Relaxed structures: ZrTaNb2N4

Biaxial strain was applied to ZrTaNb2N4 in the (001) plane. Positive strain is tensile. Indices refer to the conventional cell of the ordered crystal (Pmm2). The atoms and the rest of the lattice relaxed, so that the only stress is the imposed one.

ZrTaNb2N4 (Pmm2), -1.2% biaxial strain in the (001) plane, relaxed in PBEsol (VASP):
{"group": "Pmm2", "cell": {"a": 2.965, "b": 5.438, "c": 5.241}, "sites": [["N", "2g", 0, 0.2443, 0.003], ["N", "2h", 0.5, 0.2425, 0.4975], ["Nb", "1a", 0, 0, 0.3319], ["Nb", "1d", 0.5, 0.5, 0.1676], ["Ta", "1c", 0.5, 0, 0.8314], ["Zr", "1b", 0, 0.5, 0.6679]]}

ZrTaNb2N4 (Pmm2), +1.2% biaxial strain in the (001) plane, relaxed in PBEsol (VASP):
{"group": "Pmm2", "cell": {"a": 3.037, "b": 5.57, "c": 5.16}, "sites": [["N", "2g", 0, 0.2436, 0.0032], ["N", "2h", 0.5, 0.2415, 0.4976], ["Nb", "1a", 0, 0, 0.3345], ["Nb", "1d", 0.5, 0.5, 0.165], ["Ta", "1c", 0.5, 0, 0.834], ["Zr", "1b", 0, 0.5, 0.6651]]}

ZrTaNb2N4 (Pmm2), +2.4% biaxial strain in the (001) plane, relaxed in PBEsol (VASP):
{"group": "Pmm2", "cell": {"a": 3.073, "b": 5.636, "c": 5.121}, "sites": [["N", "2g", 0, 0.2432, 0.0032], ["N", "2h", 0.5, 0.2411, 0.4976], ["Nb", "1a", 0, 0, 0.3353], ["Nb", "1d", 0.5, 0.5, 0.1642], ["Ta", "1c", 0.5, 0, 0.8347], ["Zr", "1b", 0, 0.5, 0.6642]]}

ZrTaNb2N4 (Pmm2), +2.4% biaxial strain in the (001) plane, other dimensions held, relaxed in PBEsol (VASP):
{"group": "Pmm2", "cell": {"a": 3.073, "b": 5.636, "c": 5.2}, "sites": [["N", "2g", 0, 0.243, 0.003], ["N", "2h", 0.5, 0.241, 0.4978], ["Nb", "1a", 0, 0, 0.3343], ["Nb", "1d", 0.5, 0.5, 0.1651], ["Ta", "1c", 0.5, 0, 0.8337], ["Zr", "1b", 0, 0.5, 0.6653]]}
